InB6As3Sb4 (R3m)

InB6As3Sb4 was built from InGa6P3Sb4 (R3m; itself made from GaSb by substitution) by replacing P by As, then replacing Ga by B.

VASP relaxed the cell in r2SCAN, with PBE PAW potentials (B, As, In_d, Sb), a 520 eV cutoff, Gaussian smearing of 0.1 eV. A copy was also relaxed with PBEsol (VASP) and the machine-learned potential MACE-MPA-0.

Computing times, on virtual CPUs of a shared Intel Xeon server
Method | k-points | One run
r2SCAN (VASP) | 9×9×9 | 3.7 min on 8 CPUs
PBEsol (VASP) | 9×9×9 | 3.5 min on 4 CPUs
MGGAC (VASP) | 9×9×9 | 12 min on 4 CPUs
HSE06 (VASP) | 5×5×5 | 60 min on 16 CPUs
MACE-MPA-0 | n/a | under 1 s on 1 CPU
One run is the wall time to compute the 14-atom cell from scratch, at fixed geometry with those k-points, plus any analysis of its bands, orbitals and charges, which differs between methods.

An atom moved by 1.2 Å as the cell relaxed, so its bonds may not be those that it was built with. A machine-learned potential finds that this structure, once disturbed, distorts and gains at least 5 meV per atom. The density of states is a broadened average over interpolated bands, and can be 20% or more from the value at the Fermi level itself.

data_InB6As3Sb4
_symmetry_space_group_name_H-M 'R3m'
_symmetry_Int_Tables_number 160
_cell_length_a 3.517
_cell_length_b 3.517
_cell_length_c 72.716
_cell_angle_alpha 90
_cell_angle_beta 90
_cell_angle_gamma 120
loop_
_atom_site_label
_atom_site_fract_x
_atom_site_fract_y
_atom_site_fract_z
As1 0 0 0.41
As2 0 0 0.1144
As3 0 0 0.947
B1 0 0 0.7341
B2 0 0 0.4386
B3 0 0 0.1427
B4 0 0 0.8519
B5 0 0 0.5612
B6 0 0 0.2711
In1 0 0 0.9857
Sb1 0 0 0.7024
Sb2 0 0 0.821
Sb3 0 0 0.5303
Sb4 0 0 0.2397

Method | Formation energy (eV/atom) | Volume per atom (Å³) | Bulk modulus (GPa) | Density of states within 0.4 eV of E_F (states/eV per atom)
r2SCAN | 0.217 | 18.54 | n/a | 0.15
PBEsol | 0.270 | 17.96 | n/a | 0.16
MACE-MPA-0 | 0.261 | 18.80 | 66 | n/a

It has no band gap in r2SCAN.

At 0 K, MACE-MPA-0 finds it unstable, with imaginary vibration in a supercell of 56 atoms (down to 99i cm⁻¹). In r2SCAN it is unstable against its elements.